Computed properties of CdHgPCl (P3m1)

The starting structure is that of CdTe (P6_3mc), with half of the Cd replaced by Hg and Te replaced by equal parts of P and Cl in one ordered arrangement.

Structure relaxed by PBE in the program Quantum ESPRESSO. Also run on that structure: the hybrid HSE06 (VASP). Relaxed separately: the machine-learned potential MACE-MPA-0 and AM05 (VASP).

Computing times, on virtual CPUs of a shared server
Method | k-points | One run
PBE (Quantum ESPRESSO) | 11×11×6 | 2.4 min on 4 CPUs
AM05 (VASP) | 11×11×6 | not given
SCAN (GPAW) | 11×11×6 | not given
HSE06 (VASP) | 6×6×3 | not given
MACE-MPA-0 | n/a | under 1 s on 1 CPU
One run is the wall time to compute the 4-atom cell from scratch, at fixed geometry with those k-points, plus any analysis of its bands, orbitals and charges, which differs between methods.

A machine-learned potential finds that this structure, once disturbed, distorts and gains at least 26 meV per atom. Spin-orbit coupling is left out of the properties listed below, though the crystal holds Hg. The formation energy's elemental references include orthorhombic P.

data_CdHgPCl
_symmetry_space_group_name_H-M 'P3m1'
_symmetry_Int_Tables_number 156
_cell_length_a 4.39
_cell_length_b 4.39
_cell_length_c 7.096
_cell_angle_alpha 90
_cell_angle_beta 90
_cell_angle_gamma 120
loop_
_atom_site_label
_atom_site_fract_x
_atom_site_fract_y
_atom_site_fract_z
P1 0.3333 0.6667 0.3977
Cl1 0.6667 0.3333 0.8506
Cd1 0.6667 0.3333 0.4455
Hg1 0.3333 0.6667 0.0563

Cd has 1 Cl at 2.87 and 3 P at 2.56 Å; Hg has 3 Cl at 2.92 and 1 P at 2.42 Å.

Method | Band gap (eV) | Formation energy (eV/atom) | Volume per atom (Å³)
PBE | 0.00 | −0.258 | 29.61
HSE06 | 0.16 | n/a | n/a
MACE-MPA-0 | n/a | −0.276 | 29.31
AM05 | 0.00 | −0.204 | 28.27

It has no band gap in PBE.

At 0 K, MACE-MPA-0 finds a vibration that is very soft or unstable.